Magnetic moments of Eu3MnCoC6 (P63/m)

The starting structure is that of Gd3Mn2C6 (P63/m), with Gd replaced by Eu, and the Mn on one of its sites replaced by Co.

VASP relaxed the atoms and the lattice in PBE+U, with PBE PAW potentials (C, Mn_pv, Co, Eu), a 520 eV cutoff, Gaussian smearing of 0.1 eV, U = 6 eV on Eu f and 4×4×5 k-points along the computed cell's own vectors. The spins are collinear and spin–orbit coupling is left out, so no moment has an orbital part. An atom's moment is the part within a sphere round it, so the atoms' moments needn't add up to the cell's. In a test, such moments on V to Ni lay typically 0.2 to 0.4 μB from measured ordered moments. In a test, a search of spin orders like the one below ended with antiparallel spins for three in four known antiferromagnets, and with parallel ones for seven in eight ferromagnets.

Computing times, on virtual CPUs of a shared server
Method | k-points | Work | Runs | Total CPU time
PBE+U (VASP) | 4×4×5 | 1 cell of 22 atoms, relaxed | 6 | 28 h
A total includes any relaxation, mostly from another method's geometry, and further runs for band edges, spin states, other properties or references, whose cells and meshes can differ.

The PBE+U formation energy is against the pure elements, each relaxed by the same method, and has no fitted corrections. In a test on known compounds, such values lay typically 0.05 eV per atom from measured enthalpies, and over 0.18 in one case of ten.

The crystal is hexagonal (P63/m). Its 22-atom cell in extended XYZ format, in Å:
22
Lattice="8.2491 0 0 -4.1245 7.1439 0 0 0 5.2717" pbc="T T T"
C 2.984 5.918 1.318
C 4.616 5.543 3.954
C 6.617 0.375 3.954
C -2.492 6.769 1.318
C -0.491 1.601 1.318
C 1.141 1.226 3.954
C 1.838 5.23 1.318
C 4.639 4.207 3.954
C 5.448 1.023 3.954
C -1.324 6.121 1.318
C 2.286 1.914 3.954
C -0.515 2.937 1.318
Mn 0 4.763 1.318
Mn 4.125 2.381 3.954
Co 0 0 0
Co 0 0 2.636
Eu 5.346 0.626 1.318
Eu 2.131 4.943 3.954
Eu -0.909 2.827 3.954
Eu 5.034 4.317 1.318
Eu 1.993 2.201 1.318
Eu -1.222 6.518 3.954

Spin moments in μB, in the same order of atoms:
PBE+U: −0.08 −0.08 −0.08 −0.08 −0.08 −0.08 0.04 0.04 0.04 0.04 0.04 0.04 −2.10 −2.10 −0.62 −0.62 6.67 6.67 6.67 6.67 6.67 6.67

Net spin moment of the 22-atom cell: PBE+U gives 36.47 μB
Formation energy: PBE+U gives 0.067 eV/atom
Volume: PBE+U gives 14.12 Å³ per atom

In PBE+U the state given has antiparallel spins that don't cancel, and no gap or one of under 0.1 eV. Its spins started with sizes of 4 μB on Mn, 2.5 μB on Co and 7 μB on Eu. The crystal was first relaxed from a start with the spin of Eu opposed to those of the 3d metals, and two other patterns of signs were then tried at that geometry. The first state is the one given. The nearest other had parallel spins, with a net moment of 46.67 μB for this cell, and lay 46 meV per atom of Co, Eu or Mn above it. An order that wasn't tried may lie lower. The relaxation kept the symmetry of the atoms and their starting spins. Any distortions of under 0.02 Å were then averaged out.

As the formation energy is positive, the crystal is unstable against its elements in this method.